Relaxed structures: Ga2SeS

Biaxial strain was applied to Ga2SeS in the (0001) plane. Positive strain is tensile. The atoms and the rest of the lattice relaxed, so that the only stress is the imposed one.

Ga2SeS (P3m1), -1.5% biaxial strain in the (0001) plane, relaxed in PBE+D3(BJ) (GPAW):
{"group": "P3m1", "cell": {"a": 3.638, "c": 31.649}, "sites": [["Ga", "1a", 0, 0, 0.3405], ["Ga", "1a", 0, 0, 0.4179], ["Ga", "1a", 0, 0, 0.8335], ["Ga", "1a", 0, 0, 0.9108], ["Ga", "1c", "2/3", "1/3", 0.0904], ["Ga", "1c", "2/3", "1/3", 0.1678], ["Ga", "1c", "2/3", "1/3", 0.5833], ["Ga", "1c", "2/3", "1/3", 0.6609], ["S", "1a", 0, 0, 0.2022], ["S", "1a", 0, 0, 0.5491], ["S", "1a", 0, 0, 0.6952], ["S", "1c", "2/3", "1/3", 0.4522], ["Se", "1a", 0, 0, 0.0508], ["Se", "1c", "2/3", "1/3", 0.301], ["Se", "1c", "2/3", "1/3", 0.794], ["Se", "1c", "2/3", "1/3", 0.9504]]}

Ga2SeS (P3m1), -3% biaxial strain in the (0001) plane, relaxed in PBE+D3(BJ) (GPAW):
{"group": "P3m1", "cell": {"a": 3.582, "c": 31.894}, "sites": [["Ga", "1a", 0, 0, 0.3408], ["Ga", "1a", 0, 0, 0.4175], ["Ga", "1a", 0, 0, 0.8339], ["Ga", "1a", 0, 0, 0.9105], ["Ga", "1c", "2/3", "1/3", 0.0907], ["Ga", "1c", "2/3", "1/3", 0.1674], ["Ga", "1c", "2/3", "1/3", 0.5836], ["Ga", "1c", "2/3", "1/3", 0.6606], ["S", "1a", 0, 0, 0.2024], ["S", "1a", 0, 0, 0.5488], ["S", "1a", 0, 0, 0.6956], ["S", "1c", "2/3", "1/3", 0.4525], ["Se", "1a", 0, 0, 0.0506], ["Se", "1c", "2/3", "1/3", 0.3007], ["Se", "1c", "2/3", "1/3", 0.7938], ["Se", "1c", "2/3", "1/3", 0.9507]]}

Ga2SeS (P3m1), -4.5% biaxial strain in the (0001) plane, relaxed in PBE+D3(BJ) (GPAW):
{"group": "P3m1", "cell": {"a": 3.527, "c": 32.121}, "sites": [["Ga", "1a", 0, 0, 0.341], ["Ga", "1a", 0, 0, 0.4171], ["Ga", "1a", 0, 0, 0.8343], ["Ga", "1a", 0, 0, 0.9103], ["Ga", "1c", "2/3", "1/3", 0.0908], ["Ga", "1c", "2/3", "1/3", 0.167], ["Ga", "1c", "2/3", "1/3", 0.584], ["Ga", "1c", "2/3", "1/3", 0.6604], ["S", "1a", 0, 0, 0.2026], ["S", "1a", 0, 0, 0.5486], ["S", "1a", 0, 0, 0.696], ["S", "1c", "2/3", "1/3", 0.4527], ["Se", "1a", 0, 0, 0.0502], ["Se", "1c", "2/3", "1/3", 0.3003], ["Se", "1c", "2/3", "1/3", 0.7936], ["Se", "1c", "2/3", "1/3", 0.951]]}

Ga2SeS (P3m1), -4.5% biaxial strain in the (0001) plane, other dimensions held, relaxed in PBE+D3(BJ) (GPAW):
{"group": "P3m1", "cell": {"a": 3.527, "c": 31.408}, "sites": [["Ga", "1a", 0, 0, 0.3403], ["Ga", "1a", 0, 0, 0.4179], ["Ga", "1a", 0, 0, 0.8335], ["Ga", "1a", 0, 0, 0.9108], ["Ga", "1c", "2/3", "1/3", 0.0903], ["Ga", "1c", "2/3", "1/3", 0.1679], ["Ga", "1c", "2/3", "1/3", 0.5833], ["Ga", "1c", "2/3", "1/3", 0.661], ["S", "1a", 0, 0, 0.2041], ["S", "1a", 0, 0, 0.5472], ["S", "1a", 0, 0, 0.6972], ["S", "1c", "2/3", "1/3", 0.4541], ["Se", "1a", 0, 0, 0.0489], ["Se", "1c", "2/3", "1/3", 0.299], ["Se", "1c", "2/3", "1/3", 0.7922], ["Se", "1c", "2/3", "1/3", 0.9523]]}
